Monoclinic Pd6In3Sn5 from first principles

This crystal was derived from Au3In4 (C2/m) by replacing Au by Pd, then replacing 62.5% of the In by Sn in an ordered pattern.

Structure relaxed by r2SCAN in the program VASP. Relaxed separately: PBEsol (VASP) and the machine-learned potential PET-OMAD-S.

Computing times, on virtual CPUs of a shared Intel Xeon server
Method | k-points | One run
r2SCAN (VASP) | 7×5×7 | 4.8 min on 16 CPUs
PBEsol (VASP) | 7×5×7 | 4.1 min on 8 CPUs
OFR2 (VASP) | 7×5×7 | 3.3 min on 16 CPUs
PET-OMAD-S | n/a | under 1 s on 1 CPU
One run is the wall time to compute the 14-atom cell from scratch, at fixed geometry with those k-points, plus any analysis of its bands, orbitals and charges, which differs between methods.

The density of states is a broadened average over interpolated bands, and can be 20% or more from the value at the Fermi level itself.

Property | r2SCAN | PBEsol | PET-OMAD-S
Formation energy (eV/atom) | −0.442 | −0.460 | −0.457
Volume per atom (Å³) | 21.06 | 20.61 | 20.60
Bulk modulus (GPa) | n/a | n/a | 98
Density of states within 0.4 eV of E_F (states/eV per atom) | 0.35 | 0.36 | n/a

It has no band gap in r2SCAN, and the states at the Fermi level are mainly Pd d and Sn p.

At 0 K, PET-OMAD-S finds no imaginary vibration in a supercell of 28 atoms. Its r2SCAN energy of mixing from Pd3In4 and Pd3Sn4 in the C2/m structure is −17 meV/atom.

The crystal is monoclinic (Cm). Its primitive cell in POSCAR format:
Pd6In3Sn5
1.0
0 4.2251 0
-7.3012 0 0.0202
1.2424 -2.1125 9.5558
In Sn Pd
3 5 6
Direct
0.2974 0.1017 0.5947
0.7964 0.5968 0.5928
0.5701 0.1887 0.1402
0.2019 0.3992 0.4039
0.7052 0.9037 0.4104
0.07 0.6899 0.14
0.4282 0.8107 0.8563
0.9303 0.3095 0.8605
0.9992 0.996 0.9984
0.4999 0.5026 0.9998
0.1447 0.0435 0.2894
0.6446 0.5524 0.2893
0.3565 0.453 0.7129
0.8556 0.9522 0.7113